Relaxed structures: WSiC2

In WSiC2, one W atom in 8 (site 1 of 2) was replaced by Cr, In or Ta. All runs used one cell of 32 atoms, in which the atoms and the lattice relaxed.

Cr substituting for W (site 1 of 2) in WSiC2 (P3m1), 1 in 8, spin-polarized, relaxed in PBEsol (VASP):
{"group": "P3m1", "cell": {"a": 6.17, "c": 10.967}, "sites": [["C", "1a", 0, 0, 0.2824], ["C", "1b", "1/3", "2/3", 0.5243], ["C", "1b", "1/3", "2/3", 0.9838], ["C", "1c", "2/3", "1/3", 0.7516], ["C", "3d", 0.167, 0.3341, 0.7524], ["C", "3d", 0.3317, 0.1658, 0.5254], ["C", "3d", 0.3334, 0.1667, 0.9818], ["C", "3d", 0.5069, 0.0138, 0.2503], ["Cr", "1a", 0, 0, 0.4496], ["Si", "1b", "1/3", "2/3", 0.697], ["Si", "1c", "2/3", "1/3", 0.9266], ["Si", "3d", 0.1668, 0.3337, 0.9272], ["Si", "3d", 0.3322, 0.1661, 0.6973], ["W", "1b", "1/3", "2/3", 0.1765], ["W", "3d", 0.31, 0.155, 0.1728], ["W", "3d", 0.5017, 0.0034, 0.4315]]}

In substituting for W (site 1 of 2) in WSiC2 (P3m1), 1 in 8, relaxed in PBEsol (VASP):
{"group": "P3m1", "cell": {"a": 6.216, "c": 11.127}, "sites": [["C", "1a", 0, 0, 0.2335], ["C", "1b", "1/3", "2/3", 0.5299], ["C", "1b", "1/3", "2/3", 0.9823], ["C", "1c", "2/3", "1/3", 0.7536], ["C", "3d", 0.1667, 0.3333, 0.7531], ["C", "3d", 0.3332, 0.1666, 0.9788], ["C", "3d", 0.3589, 0.1794, 0.5319], ["C", "3d", 0.5038, 0.0076, 0.2604], ["In", "1a", 0, 0, 0.4321], ["Si", "1b", "1/3", "2/3", 0.7], ["Si", "1c", "2/3", "1/3", 0.9259], ["Si", "3d", 0.1682, 0.3364, 0.927], ["Si", "3d", 0.3339, 0.1669, 0.7013], ["W", "1b", "1/3", "2/3", 0.177], ["W", "3d", 0.3447, 0.1723, 0.1669], ["W", "3d", 0.5006, 0.0011, 0.4386]]}

Ta substituting for W (site 1 of 2) in WSiC2 (P3m1), 1 in 8, relaxed in PBEsol (VASP):
{"group": "P3m1", "cell": {"a": 6.186, "c": 11.098}, "sites": [["C", "1a", 0, 0, 0.2378], ["C", "1b", "1/3", "2/3", 0.5308], ["C", "1b", "1/3", "2/3", 0.9792], ["C", "1c", "2/3", "1/3", 0.7535], ["C", "3d", 0.0111, 0.5055, 0.2609], ["C", "3d", 0.1665, 0.3329, 0.7535], ["C", "3d", 0.3312, 0.1656, 0.5295], ["C", "3d", 0.3324, 0.1662, 0.9816], ["Si", "1b", "1/3", "2/3", 0.7001], ["Si", "1c", "2/3", "1/3", 0.9273], ["Si", "3d", "1/6", "1/3", 0.9266], ["Si", "3d", 0.3329, 0.1665, 0.6997], ["Ta", "1a", 0, 0, 0.4277], ["W", "1b", "1/3", "2/3", 0.1672], ["W", "3d", 0.348, 0.174, 0.1717], ["W", "3d", 0.5019, 0.0038, 0.4381]]}
